Computed properties of CSi5N8 (F-43m)

CSi5N8 was derived from GeSi5N8 (F-43m; itself made from Si3N4 by substitution) by replacing Ge by Hf, then replacing Hf by C.

How was it computed?
The geometry is from PBEsol (VASP, 520 eV cutoff) under symmetry constraints. Single-point runs followed with the hybrid HSE06 (VASP). Values from the machine-learned potential PET-OMAD-S follow a separate relaxation.

Computing times, on virtual CPUs of a shared server
Method | k-points | One run
PBEsol (VASP) | 5×5×5 | not given
rSCAN (GPAW) | 5×5×5 | 2.9 min on 2 CPUs
HSE06 (VASP) | 3×3×3 | not given
PET-OMAD-S | n/a | under 1 s on 1 CPU
One run is the wall time to compute the 14-atom cell from scratch, at fixed geometry with those k-points, plus any analysis of its bands, orbitals and charges, which differs between methods.

A machine-learned potential finds that this structure, once disturbed, distorts and gains at least 33 meV per atom. The HSE06 k-mesh misses a band edge, which was reached by a step of 0.24 eV along the PBEsol bands. The formation energy's elemental references include diamond-cubic C.

Where are the atoms?
The crystal is cubic (F-43m). Its primitive cell in POSCAR format:
CSi5N8
1.0
-3.7849 0 3.7849
0 3.7849 3.7849
-3.7849 3.7849 0
N Si C
8 5 1
Direct
0.8679 0.8679 0.3963
0.8766 0.3745 0.3745
0.3745 0.8766 0.3745
0.3745 0.3745 0.3745
0.8679 0.3963 0.8679
0.8679 0.8679 0.8679
0.3745 0.3745 0.8766
0.3963 0.8679 0.8679
0.6265 0.1205 0.6265
0.6265 0.6265 0.6265
0.1205 0.6265 0.6265
0.6265 0.6265 0.1205
0 0 0
0.25 0.25 0.25

What is known of its stability?
At 0 K, PBEsol finds no imaginary vibration at the zone centre.

What does the calculation predict?
Band gap (eV): PBEsol gives 1.96, HSE06 gives 3.34
Formation energy (eV/atom): PBEsol gives −0.734, PET-OMAD-S gives −0.731
Volume per atom (Å³): PBEsol gives 7.75, PET-OMAD-S gives 7.75
Mean static permittivity: PBEsol gives 16.9

In PBEsol the gap is nearly direct; the valence edge is mainly N p; the conduction edge is mainly C s and N s.